Computed properties of RuAg7 (I4/mmm)

This crystal was built from CoCu7 (Fm-3m) by replacing Cu by Ag, then replacing Co by Ru.

How was it computed?
The geometry is from PBEsol (420 eV cutoff) under symmetry constraints. Values from the hybrid HISS and the machine-learned potential MACE-MPA-0 follow a separate relaxation.

Computing times, on virtual CPUs of a shared AMD EPYC server
Method | k-points | One run
PBEsol | 6×6×4 | 72 s on 2 CPUs
r2SCAN | 6×6×4 | 94 s on 2 CPUs
HISS | 6×6×4 | 79 s on 16 CPUs
MACE-MPA-0 | n/a | under 1 s on 1 CPU
PBEsol+DMFT (w2dynamics) | 8×8×8 | not given
One run is the wall time to compute the 16-atom cell from scratch, at fixed geometry with those k-points, plus any analysis of its bands, orbitals and charges, which differs between methods. DMFT's k-points and times are for primitive cells, which can have fewer atoms, and one run covers its bands and all the iterations of its loop.

To within 0.02 Å, the relaxed crystal has the higher symmetry Fm-3m. In a test of crystals so near a higher symmetry, about one in twenty had stopped over 1 meV per atom short of its minimum. HISS tends to make a metal's bands too wide and its moments too large, so a GGA is often nearer to measurement. HISS is a doubly range-separated hybrid on PBE, with exact exchange only at middle range. The density of states is a broadened average over interpolated bands, and can be 20% or more from the value at the Fermi level itself. Bulk RuAg7 was computed with one antiparallel order, which can lower its symmetry. At its relaxed geometry under PBEsol, the parallel order ends within 15 meV per magnetic atom, so the true order is left open.

Where are the atoms?
The crystal is tetragonal (I4/mmm). Its 16-atom cell in POSCAR format:
RuAg7
1.0
0 4.0155 4.0155
0 -4.0155 4.0155
8.0573 0 0
Ru Ag
2 14
Direct
0 0 0
0.5 0.5 0.5
0 0 0.5
0.5 0 0
0.75 0.75 0.25
0.5 0 0.5
0.25 0.25 0.25
0.75 0.25 0.25
0.25 0.75 0.25
0.5 0.5 0
0 0.5 0.5
0.25 0.25 0.75
0 0.5 0
0.75 0.75 0.75
0.25 0.75 0.75
0.75 0.25 0.75

What is known of its stability?
At 0 K, PBEsol finds no imaginary vibration at the zone centre. In PBEsol it is unstable against its elements.

What does the calculation predict?
Formation energy (eV/atom): PBEsol gives 0.275, MACE-MPA-0 gives 0.244
Volume per atom (Å³): PBEsol gives 16.24, HISS gives 17.54, MACE-MPA-0 gives 17.39
Bulk modulus (GPa): PBEsol gives 131, MACE-MPA-0 gives 99
Density of states within 0.4 eV of E_F (states/eV per atom): PBEsol gives 0.70, HISS gives 0.26

It has no band gap in PBEsol. It has none in HISS either. Dynamical mean-field theory (PBEsol+DMFT in w2dynamics; U = 4.7 eV and J = 0.62 eV on Ru d) describes the paramagnet at 600 K. Such results depend on U and J. The paramagnet is a Fermi liquid. It has a mass enhancement of 1.6 and unscreened d moments of up to 0.8 μB.